Relaxed structures: Hg2Ag3

In Hg2Ag3, every Ag atom was replaced by Cu, Pd or Cd. Each began in the structure of Hg2Ag3, and the atoms and the lattice relaxed within its symmetry.

Hg2Ag3 (C2/m), relaxed in PBEsol (our DFT code):
{"group": "C2/m", "cell": {"a": 9.317, "b": 4.107, "c": 6.658, "beta": 134.11}, "sites": [["Ag", "2a", 0, 0, 0], ["Ag", "4i", 0.2028, 0, 0.5997], ["Hg", "4i", 0.0938, 0.5, 0.796]]}

Hg2Ag3 (C2/m), relaxed in BEEF-vdW (VASP):
{"group": "C2/m", "cell": {"a": 9.683, "b": 4.3, "c": 6.925, "beta": 133.63}, "sites": [["Ag", "2a", 0, 0, 0], ["Ag", "4i", 0.2035, 0, 0.5974], ["Hg", "4i", 0.0942, 0.5, 0.7959]]}

Hg2Ag3 (C2/m), relaxed in HISS (our DFT code):
{"group": "C2/m", "cell": {"a": 9.354, "b": 4.289, "c": 6.65, "beta": 133.9}, "sites": [["Ag", "2a", 0, 0, 0], ["Ag", "4i", 0.2022, 0, 0.599], ["Hg", "4i", 0.0948, 0.5, 0.7963]]}

Hg2Ag3 (C2/m), relaxed in vdW-DF-cx (SIESTA):
{"group": "C2/m", "cell": {"a": 9.114, "b": 4.141, "c": 6.485, "beta": 133.59}, "sites": [["Ag", "2a", 0, 0, 0], ["Ag", "4i", 0.2017, 0, 0.6024], ["Hg", "4i", 0.0942, 0.5, 0.7965]]}

Hg2Ag3 (C2/m), relaxed in LDA (CP2K):
{"group": "C2/m", "cell": {"a": 9.24, "b": 4.089, "c": 6.589, "beta": 134.2}, "sites": [["Ag", "2a", 0, 0, 0], ["Ag", "4i", 0.2025, 0, 0.5996], ["Hg", "4i", 0.094, 0.5, 0.7964]]}

Hg2Cu3 (C2/m), relaxed in BEEF-vdW (VASP):
{"group": "C2/m", "cell": {"a": 9.857, "b": 3.002, "c": 7.376, "beta": 129.34}, "sites": [["Cu", "2a", 0, 0, 0], ["Cu", "4i", 0.1108, 0.5, 0.3605], ["Hg", "4i", 0.1779, 0, 0.7609]]}

Hg2Cu3 (C2/m), relaxed in r2SCAN (our DFT code):
{"group": "C2/m", "cell": {"a": 9.587, "b": 2.917, "c": 7.142, "beta": 129.49}, "sites": [["Cu", "2a", 0, 0, 0], ["Cu", "4i", 0.1082, 0.5, 0.3637], ["Hg", "4i", 0.1817, 0, 0.7619]]}

Hg2Cu3 (C2/m), relaxed in HSE06 (our DFT code):
{"group": "C2/m", "cell": {"a": 9.795, "b": 3.024, "c": 7.137, "beta": 131.99}, "sites": [["Cu", "2a", 0, 0, 0], ["Cu", "4i", 0.1045, 0.5, 0.3692], ["Hg", "4i", 0.1901, 0, 0.7671]]}

Hg2Cu3 (C2/m), relaxed in HISS (our DFT code):
{"group": "C2/m", "cell": {"a": 9.842, "b": 3.026, "c": 7.13, "beta": 132.77}, "sites": [["Cu", "2a", 0, 0, 0], ["Cu", "4i", 0.104, 0.5, 0.3705], ["Hg", "4i", 0.1919, 0, 0.7685]]}

Hg2Pd3 (C2/m), relaxed in BEEF-vdW (VASP):
{"group": "C2/m", "cell": {"a": 9.133, "b": 4.2, "c": 6.469, "beta": 132.91}, "sites": [["Hg", "4i", 0.0875, 0.5, 0.7963], ["Pd", "2a", 0, 0, 0], ["Pd", "4i", 0.1983, 0, 0.6016]]}

Hg2Pd3 (C2/m), relaxed in r2SCAN (our DFT code):
{"group": "C2/m", "cell": {"a": 8.927, "b": 4.107, "c": 6.315, "beta": 132.9}, "sites": [["Hg", "4i", 0.0876, 0.5, 0.796], ["Pd", "2a", 0, 0, 0], ["Pd", "4i", 0.1986, 0, 0.6026]]}

Hg2Pd3 (C2/m), relaxed in HSE06 (our DFT code):
{"group": "C2/m", "cell": {"a": 8.949, "b": 4.113, "c": 6.315, "beta": 133.0}, "sites": [["Hg", "4i", 0.0869, 0.5, 0.7957], ["Pd", "2a", 0, 0, 0], ["Pd", "4i", 0.1988, 0, 0.6047]]}

Hg2Pd3 (C2/m), relaxed in HISS (our DFT code):
{"group": "C2/m", "cell": {"a": 8.925, "b": 4.111, "c": 6.295, "beta": 132.81}, "sites": [["Hg", "4i", 0.0869, 0.5, 0.7956], ["Pd", "2a", 0, 0, 0], ["Pd", "4i", 0.1989, 0, 0.6059]]}

Hg2Cd3 (C2/m), relaxed in r2SCAN (our DFT code) (doubtful: it relaxed to a cell whose proportions differ from the given one's by over 8%):
{"group": "C2/m", "cell": {"a": 9.453, "b": 3.95, "c": 7.114, "beta": 119.95}, "sites": [["Cd", "2a", 0, 0, 0], ["Cd", "4i", 0.0952, 0.5, 0.3921], ["Hg", "4i", 0.1947, 0, 0.7893]]}

Hg2Cd3 (C2/m), relaxed in LDA (CP2K) (doubtful: it relaxed to a cell whose proportions differ from the given one's by over 8%):
{"group": "C2/m", "cell": {"a": 9.355, "b": 3.813, "c": 6.972, "beta": 120.86}, "sites": [["Cd", "2a", 0, 0, 0], ["Cd", "4i", 0.097, 0.5, 0.3954], ["Hg", "4i", 0.1968, 0, 0.7933]]}

Hg2Pd3 (C2/m), held on the lattice of Hg2Ag3, relaxed in PBEsol (our DFT code):
{"group": "C2/m", "cell": {"a": 9.316, "b": 4.108, "c": 6.657, "beta": 134.11}, "sites": [["Hg", "4i", 0.0824, 0.5, 0.7933], ["Pd", "2a", 0, 0, 0], ["Pd", "4i", 0.1983, 0, 0.6041]]}

Hg2Pd3 (C2/m), held on the lattice of Hg2Ag3, relaxed in BEEF-vdW (VASP):
{"group": "C2/m", "cell": {"a": 9.684, "b": 4.301, "c": 6.924, "beta": 133.63}, "sites": [["Hg", "4i", 0.0743, 0.5, 0.7896], ["Pd", "2a", 0, 0, 0], ["Pd", "4i", 0.1977, 0, 0.6102]]}

Hg2Pd3 (C2/m), held on the lattice of Hg2Ag3, relaxed in r2SCAN (our DFT code):
{"group": "C2/m", "cell": {"a": 9.443, "b": 4.166, "c": 6.762, "beta": 134.06}, "sites": [["Hg", "4i", 0.0754, 0.5, 0.7895], ["Pd", "2a", 0, 0, 0], ["Pd", "4i", 0.1981, 0, 0.6109]]}

Hg2Pd3 (C2/m), held on the lattice of Hg2Ag3, relaxed in HSE06 (our DFT code):
{"group": "C2/m", "cell": {"a": 9.353, "b": 4.286, "c": 6.675, "beta": 133.71}, "sites": [["Hg", "4i", 0.0749, 0.5, 0.7898], ["Pd", "2a", 0, 0, 0], ["Pd", "4i", 0.1981, 0, 0.6141]]}

Hg2Pd3 (C2/m), held on the lattice of Hg2Ag3, relaxed in HISS (our DFT code):
{"group": "C2/m", "cell": {"a": 9.354, "b": 4.289, "c": 6.65, "beta": 133.9}, "sites": [["Hg", "4i", 0.0749, 0.5, 0.7898], ["Pd", "2a", 0, 0, 0], ["Pd", "4i", 0.1985, 0, 0.6156]]}
